Relaxed structures: SnSi2CGe2

In SnSi2CGe2, every Sn atom was replaced by Hf, Ta or Pb. Each began in the structure of SnSi2CGe2, and the atoms and the lattice relaxed within its symmetry.

SnSi2CGe2 (P3m1), relaxed in PBEsol (VASP):
{"group": "P3m1", "cell": {"a": 3.791, "c": 9.332}, "sites": [["C", "1a", 0, 0, 0.8952], ["Ge", "1b", "1/3", "2/3", 0.2518], ["Ge", "1c", "2/3", "1/3", 0.5985], ["Si", "1a", 0, 0, 0.6924], ["Si", "1c", "2/3", "1/3", 0.343], ["Sn", "1b", "1/3", "2/3", 0.9691]]}

HfSi2CGe2 (P3m1), relaxed in PBEsol (VASP):
{"group": "P3m1", "cell": {"a": 3.773, "c": 9.213}, "sites": [["C", "1a", 0, 0, 0.9098], ["Ge", "1b", "1/3", "2/3", 0.2435], ["Ge", "1c", "2/3", "1/3", 0.5999], ["Hf", "1b", "1/3", "2/3", 0.9512], ["Si", "1a", 0, 0, 0.7052], ["Si", "1c", "2/3", "1/3", 0.3404]]}

TaSi2CGe2 (P3m1), relaxed in PBEsol (VASP):
{"group": "P3m1", "cell": {"a": 3.734, "c": 8.878}, "sites": [["C", "1a", 0, 0, 0.9375], ["Ge", "1b", "1/3", "2/3", 0.2252], ["Ge", "1c", "2/3", "1/3", 0.6024], ["Si", "1a", 0, 0, 0.7222], ["Si", "1c", "2/3", "1/3", 0.3294], ["Ta", "1b", "1/3", "2/3", 0.9333]]}

PbSi2CGe2 (P3m1), relaxed in PBEsol (VASP):
{"group": "P3m1", "cell": {"a": 3.853, "c": 9.446}, "sites": [["C", "1a", 0, 0, 0.8877], ["Ge", "1b", "1/3", "2/3", 0.2587], ["Ge", "1c", "2/3", "1/3", 0.5989], ["Pb", "1b", "1/3", "2/3", 0.97], ["Si", "1a", 0, 0, 0.6894], ["Si", "1c", "2/3", "1/3", 0.3454]]}
